Relaxed structures: NbSbO5

One point defect at a time was put into NbSbO5: O vacancy (next to 1 Nb and 1 Sb); Nb vacancy. The perfect cell has 28 atoms. Its lattice was held, and the atoms relaxed.

NbSbO5 (Cc), relaxed in BLYP (SIESTA):
{"group": "Cc", "cell": {"a": 13.329, "b": 4.985, "c": 5.606, "beta": 102.73}, "sites": [["Nb", "4a", 0.133, 0.243, 0.2615], ["O", "4a", 0.001, 0.1058, 0.249], ["O", "4a", 0.1134, 0.4487, 0.9802], ["O", "4a", 0.2013, 0.0696, 0.6206], ["O", "4a", 0.2962, 0.4164, 0.3719], ["O", "4a", 0.4012, 0.0879, 0.0514], ["Sb", "4a", 0.3538, 0.2397, 0.7155]]}

A neutral O vacancy (next to 1 Nb and 1 Sb) in NbSbO5 (Cc), 28-atom cell, relaxed in PBE (VASP):
27
Lattice="6.5397 -2.4409 0.1118 -1.332 4.8817 5.3456 -1.332 -4.8817 5.3456" pbc="T T T"
O -0.303 -0.519 1.321
Sb 1.494 -1.334 1.594
O 3.395 -2.049 2.064
O 4.409 0.321 2.903
O 1.832 -0.434 3.386
Sb 0.835 -3.645 4.138
Nb 3.83 -1.302 4.058
O -0.977 0.488 4.105
Sb 0.901 1.265 4.254
O 2.747 -2.791 4.746
O 2.777 2.134 4.709
O 0.109 -2.149 5.095
O 0.119 2.882 5.121
O 3.804 -5.03 5.598
O 3.772 -0.283 5.559
O 1.301 0.445 6.008
O 1.138 -4.509 6.135
Nb 2.758 -3.69 6.712
Nb 3.142 1.269 6.672
Sb -0.048 -1.219 6.867
O 1.976 -2.051 7.394
O -0.622 1.927 7.68
O -0.594 -2.907 7.835
O 3.055 0.301 8.212
O 0.542 -0.335 8.878
O 4.191 -1.942 9.358
Nb 2.468 -1.175 9.408

A neutral O vacancy (next to 1 Nb and 1 Sb) in NbSbO5 (Cc), 28-atom cell, relaxed in BLYP (SIESTA):
27
Lattice="6.6633 -2.4924 0.1317 -1.3426 4.9848 5.4424 -1.3426 -4.9848 5.4424" pbc="T T T"
O -0.319 -0.523 1.386
Sb 1.513 -1.394 1.641
O 3.487 -2.122 2.152
O 4.506 0.312 2.935
O 1.893 -0.491 3.479
Sb 0.833 -3.734 4.186
Nb 3.91 -1.314 4.154
O -1.006 0.497 4.215
Sb 0.916 1.312 4.335
O 2.866 2.232 4.844
O 2.865 -2.812 4.907
O 0.12 -2.167 5.123
O 0.114 3.003 5.184
O 3.863 -0.227 5.637
O 3.9 -5.108 5.704
O 1.363 0.5 6.13
O 1.159 -4.584 6.277
Nb 2.795 -3.792 6.829
Nb 3.224 1.305 6.808
Sb 0.035 -1.269 6.987
O 2.058 -2.116 7.572
O -0.64 1.884 7.75
O -0.613 -3.015 7.949
O 3.129 0.278 8.343
O 0.591 -0.355 9.078
O 4.264 -2.006 9.551
Nb 2.537 -1.18 9.6

A neutral Nb vacancy in NbSbO5 (Cc), 28-atom cell, spin-polarized, relaxed in PBE (VASP):
27
Lattice="6.5397 -2.4409 0.1118 -1.332 4.8817 5.3456 -1.332 -4.8817 5.3456" pbc="T T T"
O -0.303 -0.48 1.282
Sb 1.539 -1.263 1.588
O 3.361 -2.025 1.918
O 4.333 0.367 2.889
O 1.708 -0.316 3.368
O -0.579 -0.023 3.977
Sb 0.862 -3.673 4.22
Sb 0.914 1.328 4.232
O 2.749 2.066 4.728
O 2.593 -2.852 4.77
O 0.135 -2.019 5.132
O -0.054 2.737 5.172
O 3.694 -5.102 5.507
O 3.386 -0.284 5.603
O 1.088 -4.526 6.057
O 1.254 0.372 6.081
O -1.602 -0.456 6.619
Nb 3.161 -3.617 6.758
Nb 3.126 1.436 6.791
Sb 0.188 -1.222 6.933
O 2.012 -2.03 7.422
O -0.654 -2.777 7.806
O -0.619 2.048 7.814
O 3.062 0.286 8.242
O 0.482 -0.392 8.751
Nb 2.511 -1.236 9.336
O -2.315 0.505 9.339

A neutral Nb vacancy in NbSbO5 (Cc), 28-atom cell, spin-polarized, relaxed in BLYP (SIESTA):
27
Lattice="6.6633 -2.4924 0.1317 -1.3426 4.9848 5.4424 -1.3426 -4.9848 5.4424" pbc="T T T"
O -0.318 -0.486 1.317
Sb 1.591 -1.287 1.619
O 3.463 -2.076 1.96
O 4.44 0.342 2.943
O 1.791 -0.374 3.479
O -0.536 -0.081 4.04
Sb 0.89 -3.715 4.301
Sb 0.946 1.367 4.309
O 2.714 -2.93 4.848
O 2.851 2.127 4.837
O 0.075 -2.013 5.203
O -0.077 2.829 5.233
O 3.755 -5.161 5.593
O 3.454 -0.305 5.745
O 1.142 -4.567 6.204
O 1.317 0.405 6.219
O -1.653 -0.448 6.762
Nb 3.223 -3.692 6.917
Nb 3.211 1.457 6.909
Sb 0.18 -1.254 7.069
O 2.087 -2.084 7.593
O -0.665 -2.902 7.904
O -0.622 2.048 7.91
O 3.14 0.291 8.385
O 0.508 -0.435 8.947
Nb 2.577 -1.231 9.512
O 4.302 -1.953 9.668
